Crystal record: NbW3Mo8 (Cmmm)

The starting structure is a calculated one from the Alexandria database (agm005963265).

We optimised the atoms and lattice with plane-wave r2SCAN in our DFT code, keeping the symmetry. For comparison we relaxed it with PBEsol (our DFT code), the machine-learned potential MACE-MPA-0 and the hybrid HSE06 (our DFT code).

Computing times, on virtual CPUs of a shared Intel Xeon server
Method | k-points | One run
r2SCAN (our DFT code) | 7×7×3 | 2 min on 1 CPU
r2SCAN (VASP) | 7×7×3 | not given
PBEsol (our DFT code) | 7×7×3 | 77 s on 1 CPU
SCAN+rVV10 (VASP) | 7×7×3 | not given
r2SCAN+D3(BJ)-ATM+SOC (our DFT code) | 7×7×3 | 74 s on 4 CPUs
HSE06 (our DFT code) | 7×7×3 | 92 s on 6 CPUs
HISS (our DFT code) | 7×7×3 | 91 s on 6 CPUs
MACE-MPA-0 | n/a | under 1 s on 1 CPU
One run is the wall time to compute the 12-atom cell from scratch, at fixed geometry with those k-points, plus any analysis of its bands, orbitals and charges, which differs between methods.

HSE06 tends to make a metal's bands too wide and its moments too large, so a GGA is often nearer to measurement. The density of states is a broadened average over interpolated bands, and can be 20% or more from the value at the Fermi level itself.

{"space_group": "Cmmm (No. 65)", "abc_angstrom": [4.48, 9.482, 8.972], "angles": [90, 90, 90], "sites": [["Nb", "2a", 0, 0, 0], ["Mo", "4i", 0, 0.3314, 0], ["Mo", "4l", 0, 0.5, 0.2506], ["Mo", "8n", 0, 0.1673, 0.2523], ["W", "2d", 0, 0, 0.5], ["W", "4j", 0, 0.3332, 0.5]]}

Property | Method and value
Formation energy (eV/atom) | r2SCAN gives −0.030, PBEsol gives −0.031, MACE-MPA-0 gives −0.033, HSE06 gives −0.031
Bulk modulus (GPa) | PBEsol gives 282, MACE-MPA-0 gives 320, HSE06 gives 289
Density of states within 0.4 eV of E_F (states/eV per atom) | r2SCAN gives 0.53, PBEsol gives 0.57, HSE06 gives 0.42
Shear modulus (GPa) | PBEsol gives 128, MACE-MPA-0 gives 122, HSE06 gives 140

At 0 K, PBEsol finds no imaginary vibration at the zone centre.